Relaxed structures: CoNiAs

In CoNiAs, every Ni atom was replaced by Fe, Cu, Ru or Pt. Each began in the structure of CoNiAs, and the atoms and the lattice relaxed within its symmetry.

CoNiAs (F-43m), relaxed in WC (GPAW):
{"group": "F-43m", "cell": {"a": 5.373}, "sites": [["As", "4c", 0.25, 0.25, 0.25], ["Co", "4a", 0, 0, 0], ["Ni", "4b", 0, 0, 0.5]]}

CoNiAs (F-43m), relaxed in MS-B86bl (VASP):
{"group": "F-43m", "cell": {"a": 5.363}, "sites": [["As", "4c", 0.25, 0.25, 0.25], ["Co", "4a", 0, 0, 0], ["Ni", "4b", 0, 0, 0.5]]}

CoFeAs (F-43m), spin-polarized, relaxed in PBEsol (VASP):
{"group": "F-43m", "cell": {"a": 5.352}, "sites": [["As", "4c", 0.25, 0.25, 0.25], ["Co", "4a", 0, 0, 0], ["Fe", "4b", 0, 0, 0.5]]}

CoFeAs (F-43m), spin-polarized, relaxed in WC (GPAW):
{"group": "F-43m", "cell": {"a": 5.377}, "sites": [["As", "4c", 0.25, 0.25, 0.25], ["Co", "4a", 0, 0, 0], ["Fe", "4b", 0, 0, 0.5]]}

CoFeAs (F-43m), spin-polarized, relaxed in MS-B86bl (VASP):
{"group": "F-43m", "cell": {"a": 5.388}, "sites": [["As", "4c", 0.25, 0.25, 0.25], ["Co", "4a", 0, 0, 0], ["Fe", "4b", 0, 0, 0.5]]}

CoCuAs (F-43m), relaxed in PBEsol (VASP):
{"group": "F-43m", "cell": {"a": 5.461}, "sites": [["As", "4c", 0.25, 0.25, 0.25], ["Co", "4a", 0, 0, 0], ["Cu", "4b", 0, 0, 0.5]]}

CoCuAs (F-43m), relaxed in WC (GPAW):
{"group": "F-43m", "cell": {"a": 5.482}, "sites": [["As", "4c", 0.25, 0.25, 0.25], ["Co", "4a", 0, 0, 0], ["Cu", "4b", 0, 0, 0.5]]}

CoCuAs (F-43m), relaxed in MS-B86bl (VASP):
{"group": "F-43m", "cell": {"a": 5.473}, "sites": [["As", "4c", 0.25, 0.25, 0.25], ["Co", "4a", 0, 0, 0], ["Cu", "4b", 0, 0, 0.5]]}

CoRuAs (F-43m), spin-polarized, relaxed in PBEsol (VASP):
{"group": "F-43m", "cell": {"a": 5.518}, "sites": [["As", "4c", 0.25, 0.25, 0.25], ["Co", "4a", 0, 0, 0], ["Ru", "4b", 0, 0, 0.5]]}

CoRuAs (F-43m), spin-polarized, relaxed in WC (GPAW):
{"group": "F-43m", "cell": {"a": 5.535}, "sites": [["As", "4c", 0.25, 0.25, 0.25], ["Co", "4a", 0, 0, 0], ["Ru", "4b", 0, 0, 0.5]]}

CoRuAs (F-43m), spin-polarized, relaxed in MS-B86bl (VASP):
{"group": "F-43m", "cell": {"a": 5.532}, "sites": [["As", "4c", 0.25, 0.25, 0.25], ["Co", "4a", 0, 0, 0], ["Ru", "4b", 0, 0, 0.5]]}

CoPtAs (F-43m), spin-polarized, relaxed in PBEsol (VASP):
{"group": "F-43m", "cell": {"a": 5.609}, "sites": [["As", "4c", 0.25, 0.25, 0.25], ["Co", "4a", 0, 0, 0], ["Pt", "4b", 0, 0, 0.5]]}

CoPtAs (F-43m), spin-polarized, relaxed in WC (GPAW):
{"group": "F-43m", "cell": {"a": 5.63}, "sites": [["As", "4c", 0.25, 0.25, 0.25], ["Co", "4a", 0, 0, 0], ["Pt", "4b", 0, 0, 0.5]]}

CoPtAs (F-43m), spin-polarized, relaxed in MS-B86bl (VASP):
{"group": "F-43m", "cell": {"a": 5.648}, "sites": [["As", "4c", 0.25, 0.25, 0.25], ["Co", "4a", 0, 0, 0], ["Pt", "4b", 0, 0, 0.5]]}

CoPtAs (F-43m), held on the lattice of CoNiAs, spin-polarized, relaxed in r2SCAN (VASP):
{"group": "F-43m", "cell": {"a": 5.37}, "sites": [["As", "4c", 0.25, 0.25, 0.25], ["Co", "4a", 0, 0, 0], ["Pt", "4b", 0, 0, 0.5]]}

CoPtAs (F-43m), held on the lattice of CoNiAs, spin-polarized, relaxed in PBEsol (VASP):
{"group": "F-43m", "cell": {"a": 5.353}, "sites": [["As", "4c", 0.25, 0.25, 0.25], ["Co", "4a", 0, 0, 0], ["Pt", "4b", 0, 0, 0.5]]}

CoPtAs (F-43m), held on the lattice of CoNiAs, spin-polarized, relaxed in WC (GPAW):
{"group": "F-43m", "cell": {"a": 5.373}, "sites": [["As", "4c", 0.25, 0.25, 0.25], ["Co", "4a", 0, 0, 0], ["Pt", "4b", 0, 0, 0.5]]}

CoPtAs (F-43m), held on the lattice of CoNiAs, spin-polarized, relaxed in MS-B86bl (VASP):
{"group": "F-43m", "cell": {"a": 5.363}, "sites": [["As", "4c", 0.25, 0.25, 0.25], ["Co", "4a", 0, 0, 0], ["Pt", "4b", 0, 0, 0.5]]}
